MoWPt4Pd4 (P2/m)

MoWPt4Pd4 was modelled from WPt2Pd2 (C2/m) by making a 1 + 1 superlattice of W and Mo (100) planes ({100} on the underlying tetragonal axes).

We optimised the atoms and lattice with plane-wave r2SCAN in VASP, keeping the symmetry. We then ran GAM (VASP) on the result. For comparison we relaxed it with PBEsol (VASP) and the machine-learned potential MACE-MPA-0.

Computing times, on virtual CPUs of a shared Intel Xeon server
Method | k-points | One run
r2SCAN (VASP) | 8×5×5 | not given
r2SCAN (GPAW) | 8×5×5 | 5.5 min on 8 CPUs
PBEsol (VASP) | 8×5×5 | not given
GAM (VASP) | 8×5×5 | not given
TPSS (VASP) | 8×5×5 | not given
MACE-MPA-0 | n/a | under 1 s on 1 CPU
One run is the wall time to compute the 10-atom cell from scratch, at fixed geometry with those k-points, plus any analysis of its bands, orbitals and charges, which differs between methods.

GAM is a nonseparable gradient functional of the Minnesota family, made for molecules, including those with transition metals. The density of states is a broadened average over interpolated bands, and can be 20% or more from the value at the Fermi level itself.

The crystal is monoclinic (P2/m). Its primitive cell in extended XYZ format, in Å:
10
Lattice="0 -3.887 0 -6.1743 0 0.0139 0.0633 0 -6.2724" pbc="T T T"
Pd -2.403 0 -4.994
Pd -5.51 -1.943 -1.849
Pd -0.601 -1.943 -4.409
Pd -3.708 0 -1.264
Mo 0 0 0
W -3.056 -1.943 -3.129
Pt -4.848 0 -3.753
Pt -1.798 -1.943 -0.639
Pt -4.313 -1.943 -5.619
Pt -1.263 0 -2.505

Property | Method and value
Formation energy (eV/atom) | r2SCAN gives −0.211, PBEsol gives −0.237, MACE-MPA-0 gives −0.216
Volume per atom (Å³) | r2SCAN gives 15.05, PBEsol gives 14.73, MACE-MPA-0 gives 15.34
Bulk modulus (GPa) | MACE-MPA-0 gives 252
Density of states within 0.4 eV of E_F (states/eV per atom) | r2SCAN gives 0.73, PBEsol gives 0.77, GAM gives 0.79

It has no band gap in r2SCAN, and the states at the Fermi level are mainly Pt d and Pd d.

At 0 K, MACE-MPA-0 finds no imaginary vibration in a supercell of 80 atoms.